Relaxed structures: La6In2CO

In La6In2CO, one In atom in 8 was replaced by Sc or Zn. All runs used one cell of 40 atoms, in which the atoms and the lattice relaxed.

La6In2CO (Fm-3m), relaxed in HSE12:
{"group": "Fm-3m", "cell": {"a": 10.335}, "sites": [["C", "4a", 0, 0, 0], ["In", "8c", 0.25, 0.25, 0.25], ["La", "24e", 0, 0, 0.2484], ["O", "4b", 0, 0, 0.5]]}

Sc substituting for In in La6In2CO (Fm-3m), 1 in 8, relaxed in r2SCAN:
{"group": "P-43m", "cell": {"a": 10.36}, "sites": [["C", "4e", 0.2483, 0.2483, 0.7517], ["In", "1a", 0, 0, 0], ["In", "3c", 0, 0.5, 0.5], ["In", "3d", 0, 0, 0.5], ["La", "12i", 0.0014, 0.2489, 0.7511], ["La", "12i", 0.2509, 0.2509, 0.5013], ["O", "4e", 0.2492, 0.2492, 0.2492], ["Sc", "1b", 0.5, 0.5, 0.5]]}

Sc substituting for In in La6In2CO (Fm-3m), 1 in 8, relaxed in PBEsol:
{"group": "P-43m", "cell": {"a": 10.196}, "sites": [["C", "4e", 0.249, 0.249, 0.751], ["In", "1a", 0, 0, 0], ["In", "3c", 0, 0.5, 0.5], ["In", "3d", 0, 0, 0.5], ["La", "12i", 0.0011, 0.2492, 0.7508], ["La", "12i", 0.2505, 0.2505, 0.5007], ["O", "4e", 0.2494, 0.2494, 0.2494], ["Sc", "1b", 0.5, 0.5, 0.5]]}

Sc substituting for In in La6In2CO (Fm-3m), 1 in 8, relaxed in r2SCAN+rVV10:
{"group": "P-43m", "cell": {"a": 10.311}, "sites": [["C", "4e", 0.2483, 0.2483, 0.7517], ["In", "1a", 0, 0, 0], ["In", "3c", 0, 0.5, 0.5], ["In", "3d", 0, 0, 0.5], ["La", "12i", 0.0012, 0.2488, 0.7512], ["La", "12i", 0.2509, 0.2509, 0.501], ["O", "4e", 0.2493, 0.2493, 0.2493], ["Sc", "1b", 0.5, 0.5, 0.5]]}

Sc substituting for In in La6In2CO (Fm-3m), 1 in 8, relaxed in HSE06:
{"group": "P-43m", "cell": {"a": 10.362}, "sites": [["C", "4e", 0.2482, 0.2482, 0.7518], ["In", "1a", 0, 0, 0], ["In", "3c", 0, 0.5, 0.5], ["In", "3d", 0, 0, 0.5], ["La", "12i", 0.0016, 0.2484, 0.7516], ["La", "12i", 0.2506, 0.2506, 0.5017], ["O", "4e", 0.2492, 0.2492, 0.2492], ["Sc", "1b", 0.5, 0.5, 0.5]]}

Sc substituting for In in La6In2CO (Fm-3m), 1 in 8, relaxed in HSE12:
{"group": "P-43m", "cell": {"a": 10.372}, "sites": [["C", "4e", 0.2479, 0.2479, 0.7521], ["In", "1a", 0, 0, 0], ["In", "3c", 0, 0.5, 0.5], ["In", "3d", 0, 0, 0.5], ["La", "12i", 0.0016, 0.2481, 0.7519], ["La", "12i", 0.2506, 0.2506, 0.5018], ["O", "4e", 0.2492, 0.2492, 0.2492], ["Sc", "1b", 0.5, 0.5, 0.5]]}

Zn substituting for In in La6In2CO (Fm-3m), 1 in 8, relaxed in r2SCAN:
{"group": "P-43m", "cell": {"a": 10.327}, "sites": [["C", "4e", 0.2503, 0.2503, 0.7497], ["In", "1a", 0, 0, 0], ["In", "3c", 0, 0.5, 0.5], ["In", "3d", 0, 0, 0.5], ["La", "12i", 0.0012, 0.2504, 0.7496], ["La", "12i", 0.2515, 0.2515, 0.5013], ["O", "4e", 0.2503, 0.2503, 0.2503], ["Zn", "1b", 0.5, 0.5, 0.5]]}

Zn substituting for In in La6In2CO (Fm-3m), 1 in 8, relaxed in PBEsol:
{"group": "P-43m", "cell": {"a": 10.17}, "sites": [["C", "4e", 0.2504, 0.2504, 0.7496], ["In", "1a", 0, 0, 0], ["In", "3c", 0, 0.5, 0.5], ["In", "3d", 0, 0, 0.5], ["La", "12i", 0.0008, 0.2504, 0.7496], ["La", "12i", 0.2514, 0.2514, 0.5009], ["O", "4e", 0.2502, 0.2502, 0.2502], ["Zn", "1b", 0.5, 0.5, 0.5]]}

Zn substituting for In in La6In2CO (Fm-3m), 1 in 8, relaxed in r2SCAN+rVV10:
{"group": "P-43m", "cell": {"a": 10.277}, "sites": [["C", "4e", 0.2503, 0.2503, 0.7497], ["In", "1a", 0, 0, 0], ["In", "3c", 0, 0.5, 0.5], ["In", "3d", 0, 0, 0.5], ["La", "12i", 0.001, 0.2504, 0.7496], ["La", "12i", 0.2516, 0.2516, 0.5011], ["O", "4e", 0.2503, 0.2503, 0.2503], ["Zn", "1b", 0.5, 0.5, 0.5]]}

Zn substituting for In in La6In2CO (Fm-3m), 1 in 8, relaxed in HSE06:
{"group": "P-43m", "cell": {"a": 10.325}, "sites": [["C", "4e", 0.2501, 0.2501, 0.7499], ["In", "1a", 0, 0, 0], ["In", "3c", 0, 0.5, 0.5], ["In", "3d", 0, 0, 0.5], ["La", "12i", 0.0014, 0.2503, 0.7497], ["La", "12i", 0.2511, 0.2511, 0.5017], ["O", "4e", 0.2505, 0.2505, 0.2505], ["Zn", "1b", 0.5, 0.5, 0.5]]}

Zn substituting for In in La6In2CO (Fm-3m), 1 in 8, relaxed in HSE12:
{"group": "P-43m", "cell": {"a": 10.33}, "sites": [["C", "4e", 0.25, 0.25, 0.75], ["In", "1a", 0, 0, 0], ["In", "3c", 0, 0.5, 0.5], ["In", "3d", 0, 0, 0.5], ["La", "12i", 0.0014, 0.2503, 0.7497], ["La", "12i", 0.251, 0.251, 0.5017], ["O", "4e", 0.2505, 0.2505, 0.2505], ["Zn", "1b", 0.5, 0.5, 0.5]]}
